La3Fe5SnO14 (P321)

The starting structure is that of La3Ga5SnO14 (P321), with Ga replaced by Fe.

VASP relaxed the atoms and the lattice in PBE+U, with PBE PAW potentials (O, Fe_pv, Sn_d, La), a 520 eV cutoff, Gaussian smearing of 0.05 eV, U = 5.3 eV on Fe d and 3×3×4 k-points along the computed cell's own vectors. r2SCAN was run once at that geometry, with no U, from the same starting spins. The spins are collinear and spin–orbit coupling is left out, so no moment has an orbital part. An atom's moment is the part within a sphere round it, so the atoms' moments needn't add up to the cell's. In a test, such moments on V to Ni lay typically 0.2 to 0.4 μB from measured ordered moments. In a test, a search of spin orders like the one below ended with antiparallel spins for three in four known antiferromagnets, and with parallel ones for seven in eight ferromagnets.

Computing times, on virtual CPUs of a shared server
Method | k-points | Work | Runs | Total CPU time
PBE+U (VASP) | 3×3×4 | 1 cell of 23 atoms, relaxed | 6 | 2.2 h
r2SCAN (VASP) | 3×3×4 | 1 cell of 23 atoms, fixed geometry | 1 | 47 min
A total includes any relaxation, mostly from another method's geometry, and further runs for band edges, spin states, other properties or references, whose cells and meshes can differ.

The PBE+U formation energy is against the pure elements, each relaxed by the same method but with no U on Fe. It includes the fitted corrections of Wang et al. (2021) that the Materials Project uses: −0.687 eV for each O and −2.256 eV for each Fe. In a test on known compounds, such values lay typically 0.05 eV per atom from measured enthalpies, and over 0.18 in one case of ten. It doesn't show whether the crystal is stable against other compounds.

The crystal is trigonal, P321 (No. 150), with a = 8.338 Å, c = 5.318 Å. These and the sites are of the conventional cell, and the computed one has 23 atoms.

Element | Site | Position | Spin moment in PBE+U (μB) | Spin moment in r2SCAN (μB)
O | 6g | 0.2244, 0.0713, 0.2414 | 0.12 | 0.16
O | 6g | 0.3195, 0.4590, 0.3048 | −0.01 | −0.01
O | 2d | 2/3, 1/3, 0.1791 | −0.15 | −0.20
Fe | 2d | 1/3, 2/3, 0.4697 | −4.14 | −3.88
Fe | 3f | 0, 0.7620, 1/2 | 4.23 | 4.02
Sn | 1a | 0, 0, 0 | 0.03 | 0.03
La | 3e | 0, 0.4296, 0 | 0.02 | 0.02

Net spin moment of the 23-atom cell: PBE+U gives 5.00 μB, r2SCAN gives 5.00 μB
Formation energy: PBE+U gives −2.472 eV/atom
Volume: PBE+U gives 13.92 Å³ per atom

In PBE+U the state given has antiparallel spins that don't cancel, and a gap at the computed k-points. Its spins started with sizes of 5 μB on Fe. The crystal was first relaxed from a start with parallel spins, and two other patterns of signs were then tried at that geometry. The lower lay 101 meV per atom of Fe below the first state, so it was relaxed in its turn and is the one given. The first had parallel spins, with a net moment of 25.00 μB for this cell. An order that wasn't tried may lie lower. The relaxation kept the symmetry of the atoms and their starting spins. Any distortions of under 0.02 Å were then averaged out.